Relaxed structures: NaYO2

In NaYO2, every Y atom was replaced by Sc or Lu. Each began in the structure of NaYO2, and the atoms and the lattice relaxed within its symmetry.

NaYO2 (I41/amd), relaxed in r2SCAN (VASP):
{"group": "I4_1/amd", "origin": 2, "cell": {"a": 4.597, "c": 10.215}, "sites": [["Na", "4a", 0, 0.25, 0.875], ["O", "8e", 0, 0.25, 0.1519], ["Y", "4b", 0, 0.25, 0.375]]}

NaYO2 (I41/amd), relaxed in LDA (Quantum ESPRESSO):
{"group": "I4_1/amd", "origin": 2, "cell": {"a": 4.534, "c": 10.082}, "sites": [["Na", "4b", 0, 0.25, 0.375], ["O", "8e", 0, 0.25, 0.098], ["Y", "4a", 0, 0.25, 0.875]]}

NaYO2 (I41/amd), relaxed in vdW-DF3-opt1 (Quantum ESPRESSO):
{"group": "I4_1/amd", "origin": 2, "cell": {"a": 4.593, "c": 10.154}, "sites": [["Na", "4b", 0, 0.25, 0.375], ["O", "8e", 0, 0.25, 0.0985], ["Y", "4a", 0, 0.25, 0.875]]}

NaYO2 (I41/amd), relaxed in LAK (VASP):
{"group": "I4_1/amd", "origin": 2, "cell": {"a": 4.619, "c": 10.326}, "sites": [["Na", "4a", 0, 0.25, 0.875], ["O", "8e", 0, 0.25, 0.1522], ["Y", "4b", 0, 0.25, 0.375]]}

NaScO2 (I41/amd), relaxed in r2SCAN (VASP):
{"group": "I4_1/amd", "origin": 2, "cell": {"a": 4.4, "c": 9.351}, "sites": [["Na", "4a", 0, 0.25, 0.875], ["O", "8e", 0, 0.25, 0.1509], ["Sc", "4b", 0, 0.25, 0.375]]}

NaScO2 (I41/amd), relaxed in LDA (Quantum ESPRESSO):
{"group": "I4_1/amd", "origin": 2, "cell": {"a": 4.334, "c": 9.209}, "sites": [["Na", "4a", 0, 0.25, 0.875], ["O", "8e", 0, 0.25, 0.1509], ["Sc", "4b", 0, 0.25, 0.375]]}

NaScO2 (I41/amd), relaxed in vdW-DF3-opt1 (Quantum ESPRESSO):
{"group": "I4_1/amd", "origin": 2, "cell": {"a": 4.391, "c": 9.305}, "sites": [["Na", "4a", 0, 0.25, 0.875], ["O", "8e", 0, 0.25, 0.1511], ["Sc", "4b", 0, 0.25, 0.375]]}

NaScO2 (I41/amd), relaxed in LAK (VASP):
{"group": "I4_1/amd", "origin": 2, "cell": {"a": 4.413, "c": 9.45}, "sites": [["Na", "4a", 0, 0.25, 0.875], ["O", "8e", 0, 0.25, 0.1513], ["Sc", "4b", 0, 0.25, 0.375]]}

NaLuO2 (I41/amd), relaxed in r2SCAN (VASP):
{"group": "I4_1/amd", "origin": 2, "cell": {"a": 4.531, "c": 9.941}, "sites": [["Lu", "4a", 0, 0.25, 0.875], ["Na", "4b", 0, 0.25, 0.375], ["O", "8e", 0, 0.25, 0.0995]]}

NaLuO2 (I41/amd), relaxed in LAK (VASP):
{"group": "I4_1/amd", "origin": 2, "cell": {"a": 4.547, "c": 10.039}, "sites": [["Lu", "4b", 0, 0.25, 0.375], ["Na", "4a", 0, 0.25, 0.875], ["O", "8e", 0, 0.25, 0.1509]]}

NaLuO2 (I41/amd), held on the lattice of NaYO2, relaxed in r2SCAN (VASP):
{"group": "I4_1/amd", "origin": 2, "cell": {"a": 4.597, "c": 10.216}, "sites": [["Lu", "4b", 0, 0.25, 0.375], ["Na", "4a", 0, 0.25, 0.875], ["O", "8e", 0, 0.25, 0.1546]]}

NaLuO2 (I41/amd), held on the lattice of NaYO2, relaxed in PBEsol (VASP):
{"group": "I4_1/amd", "origin": 2, "cell": {"a": 4.577, "c": 10.213}, "sites": [["Lu", "4b", 0, 0.25, 0.375], ["Na", "4a", 0, 0.25, 0.875], ["O", "8e", 0, 0.25, 0.1556]]}

NaLuO2 (I41/amd), held on the lattice of NaYO2, relaxed in LAK (VASP):
{"group": "I4_1/amd", "origin": 2, "cell": {"a": 4.619, "c": 10.326}, "sites": [["Lu", "4b", 0, 0.25, 0.375], ["Na", "4a", 0, 0.25, 0.875], ["O", "8e", 0, 0.25, 0.1552]]}
